Tetragonal Al3MoRu2 from first principles

This crystal was derived from Ti3MoRu2 (P4/mmm) by replacing Ti by Al.

We optimised the atoms and lattice with plane-wave r2SCAN in VASP, keeping the symmetry. We then ran the hybrid HSE06 (VASP) on the result. For comparison we relaxed it with PBEsol (VASP).

Computing times, on virtual CPUs of a shared Intel Xeon server
Method | k-points | One run
r2SCAN (VASP) | 11×11×4 | 2.1 min on 1 CPU
PBEsol (VASP) | 11×11×4 | 50 s on 1 CPU
r2SCAN+rVV10 (VASP) | 11×11×4 | 2.7 min on 1 CPU
HSE06 (VASP) | 10×10×4 | 9.3 min on 16 CPUs
RPA@r2SCAN (VASP) | n/a | 72 min on 16 CPUs
One run is the wall time to compute the 6-atom cell from scratch, at fixed geometry with those k-points, plus any analysis of its bands, orbitals and charges, which differs between methods. HSE06 (VASP) takes its exact exchange from every second k-point along each axis. The RPA's time for a cell covers about twenty starts of its program, on the primitive cell and several k-meshes, which count as one run.

A machine-learned potential finds that this structure, once disturbed, distorts and gains at least 21 meV per atom. HSE06 tends to make a metal's bands too wide and its moments too large, so a GGA is often nearer to measurement. The density of states is a broadened average over interpolated bands, and can be 20% or more from the value at the Fermi level itself.

data_Al3MoRu2
_symmetry_space_group_name_H-M 'P4/mmm'
_symmetry_Int_Tables_number 123
_cell_length_a 2.959
_cell_length_b 2.959
_cell_length_c 9.522
_cell_angle_alpha 90
_cell_angle_beta 90
_cell_angle_gamma 90
loop_
_atom_site_label
_atom_site_fract_x
_atom_site_fract_y
_atom_site_fract_z
Al1 0 0 0
Al2 0 0 0.3049
Mo1 0.5 0.5 0.5
Ru1 0.5 0.5 0.1589

At 0 K, PBEsol finds no imaginary vibration at the zone centre, though the machine-learned potential SevenNet-0 finds it unstable, with imaginary vibration in a supercell of 24 atoms (down to 104i cm⁻¹). The RPA's numerical error is about 5 meV per atom in a crystal with a clear gap and 15 in one without, or at times three times that, so it doesn't resolve smaller differences. In RPA@r2SCAN (VASP), at the r2SCAN geometry, this crystal's formation energy from the elements is −0.467 eV/atom.

Property | r2SCAN | HSE06 | PBEsol
Formation energy (eV/atom) | −0.529 | n/a | −0.446
Volume per atom (Å³) | 13.89 | n/a | 13.76
Bulk modulus (GPa) | 205 | n/a | 204
Density of states at E_F (states/eV per atom) | 0.50 | 0.28 | 0.62
Shear modulus (GPa) | 107 | n/a | 102
Debye temperature from elasticity (K) | 520 | n/a | 507

It has no band gap in r2SCAN, and the states at the Fermi level are mainly Ru d and Mo d. It has none in HSE06 either. The machine-learned potential SevenNet-0 disagrees on the shear modulus, giving 44 GPa.